Relaxed structures: Ba5Ca

In Ba5Ca, a fraction x of the Ba atoms was replaced by Sr. Every composition used one cell of 6 atoms with 5 of these sites, and the atoms and the lattice relaxed.

Ba5Ca (P-62m), relaxed in PBEsol (our DFT code):
{"group": "P-62m", "cell": {"a": 7.367, "c": 6.944}, "sites": [["Ba", "2c", "1/3", "2/3", 0], ["Ba", "3g", 0, 0.6707, 0.5], ["Ca", "1a", 0, 0, 0]]}

Ba5Ca (P-62m), relaxed in BEEF-vdW (VASP):
{"group": "P-62m", "cell": {"a": 7.548, "c": 7.138}, "sites": [["Ba", "2c", "1/3", "2/3", 0], ["Ba", "3g", 0, 0.6716, 0.5], ["Ca", "1a", 0, 0, 0]]}

Ba5Ca (P-62m), relaxed in LDA (GPAW):
{"group": "P-62m", "cell": {"a": 7.204, "c": 6.751}, "sites": [["Ba", "2c", "1/3", "2/3", 0], ["Ba", "3g", 0, 0.6704, 0.5], ["Ca", "1a", 0, 0, 0]]}

Ba5Ca (P-62m), relaxed in HISS (our DFT code):
{"group": "P-62m", "cell": {"a": 7.776, "c": 7.375}, "sites": [["Ba", "2c", "1/3", "2/3", 0], ["Ba", "3g", 0, 0.6741, 0.5], ["Ca", "1a", 0, 0, 0]]}

Ba5Ca (P-62m), relaxed in HSE06 (our DFT code):
{"group": "P-62m", "cell": {"a": 7.733, "c": 7.339}, "sites": [["Ba", "2c", "1/3", "2/3", 0], ["Ba", "3g", 0, 0.6737, 0.5], ["Ca", "1a", 0, 0, 0]]}

Ba3Sr2Ca (Pm), relaxed in r2SCAN (our DFT code):
{"group": "Pm", "cell": {"a": 7.484, "b": 7.145, "c": 7.583, "beta": 119.55}, "sites": [["Ba", "1a", 0.663, 0, 0.333], ["Ba", "1b", 0.3317, 0.5, 0.9985], ["Ba", "1b", 0.6773, 0.5, 0.6741], ["Ca", "1a", 0.9953, 0, 0.0035], ["Sr", "1a", 0.3244, 0, 0.6629], ["Sr", "1b", 0.0083, 0.5, 0.3279]]}

Ba3Sr2Ca (Pm), relaxed in HSE06 (our DFT code):
{"group": "Pm", "cell": {"a": 7.59, "b": 7.214, "c": 7.596, "beta": 119.95}, "sites": [["Ba", "1a", 0.3323, 0, 0.6702], ["Ba", "1b", 0.6747, 0.5, 0.6703], ["Ba", "1b", 0.9989, 0.5, 0.325], ["Ca", "1a", 0.0027, 0, 0.0011], ["Sr", "1a", 0.6615, 0, 0.3305], ["Sr", "1b", 0.3299, 0.5, 0.0029]]}

Ba2Sr3Ca (Amm2), relaxed in BEEF-vdW (VASP):
{"group": "Amm2", "cell": {"a": 7.037, "b": 12.855, "c": 7.416}, "sites": [["Ba", "4e", 0.5, 0.1644, 0.1635], ["Ca", "2a", 0, 0, 0.9978], ["Sr", "2b", 0.5, 0, 0.6709], ["Sr", "4d", 0, 0.1655, 0.5022]]}

Ba2Sr3Ca (Amm2), relaxed in LDA (GPAW):
{"group": "Amm2", "cell": {"a": 6.713, "b": 12.257, "c": 7.067}, "sites": [["Ba", "4e", 0.5, 0.1647, 0.8362], ["Ca", "2a", 0, 0, 0.0017], ["Sr", "2b", 0.5, 0, 0.3295], ["Sr", "4d", 0, 0.1657, 0.4982]]}

Ba2Sr3Ca (Amm2), relaxed in r2SCAN (our DFT code):
{"group": "Amm2", "cell": {"a": 7.113, "b": 12.927, "c": 7.477}, "sites": [["Ba", "4e", 0.5, 0.1639, 0.836], ["Ca", "2a", 0, 0, 0.0042], ["Sr", "2b", 0.5, 0, 0.3278], ["Sr", "4d", 0, 0.1648, 0.498]]}

Ba2Sr3Ca (Amm2), relaxed in HISS (our DFT code):
{"group": "Amm2", "cell": {"a": 7.202, "b": 13.109, "c": 7.578}, "sites": [["Ba", "4e", 0.5, 0.1642, 0.1634], ["Ca", "2a", 0, 0, 0.9964], ["Sr", "2b", 0.5, 0, 0.6708], ["Sr", "4d", 0, 0.1647, 0.503]]}

Ba2Sr3Ca (Amm2), relaxed in HSE06 (our DFT code):
{"group": "Amm2", "cell": {"a": 7.16, "b": 13.042, "c": 7.524}, "sites": [["Ba", "4e", 0.5, 0.1642, 0.1629], ["Ca", "2a", 0, 0, 0.9971], ["Sr", "2b", 0.5, 0, 0.6703], ["Sr", "4d", 0, 0.1648, 0.5034]]}

BaSr4Ca (Amm2), relaxed in HSE06 (our DFT code):
{"group": "Amm2", "cell": {"a": 7.105, "b": 12.897, "c": 7.443}, "sites": [["Ba", "2b", 0.5, 0, 0.328], ["Ca", "2a", 0, 0, 0.9962], ["Sr", "4d", 0, 0.1685, 0.5033], ["Sr", "4e", 0.5, 0.1642, 0.8346]]}

Sr5Ca (P-62m), relaxed in PBEsol (our DFT code):
{"group": "P-62m", "cell": {"a": 7.152, "c": 6.804}, "sites": [["Ca", "1a", 0, 0, 0], ["Sr", "2c", "1/3", "2/3", 0], ["Sr", "3g", 0, 0.6714, 0.5]]}

Sr5Ca (P-62m), relaxed in BEEF-vdW (VASP):
{"group": "P-62m", "cell": {"a": 7.319, "c": 6.974}, "sites": [["Ca", "1a", 0, 0, 0], ["Sr", "2c", "1/3", "2/3", 0], ["Sr", "3g", 0, 0.6716, 0.5]]}

Sr5Ca (P-62m), relaxed in LDA (GPAW):
{"group": "P-62m", "cell": {"a": 7.0, "c": 6.636}, "sites": [["Ca", "1a", 0, 0, 0], ["Sr", "2c", "1/3", "2/3", 0], ["Sr", "3g", 0, 0.6712, 0.5]]}

Sr5Ca (P-62m), relaxed in r2SCAN (our DFT code):
{"group": "P-62m", "cell": {"a": 7.346, "c": 6.999}, "sites": [["Ca", "1a", 0, 0, 0], ["Sr", "2c", "1/3", "2/3", 0], ["Sr", "3g", 0, 0.672, 0.5]]}

Sr5Ca (P-62m), relaxed in HISS (our DFT code):
{"group": "P-62m", "cell": {"a": 7.43, "c": 7.046}, "sites": [["Ca", "1a", 0, 0, 0], ["Sr", "2c", "1/3", "2/3", 0], ["Sr", "3g", 0, 0.6717, 0.5]]}

Sr5Ca (P-62m), relaxed in HSE06 (our DFT code):
{"group": "P-62m", "cell": {"a": 7.383, "c": 7.016}, "sites": [["Ca", "1a", 0, 0, 0], ["Sr", "2c", "1/3", "2/3", 0], ["Sr", "3g", 0, 0.6717, 0.5]]}
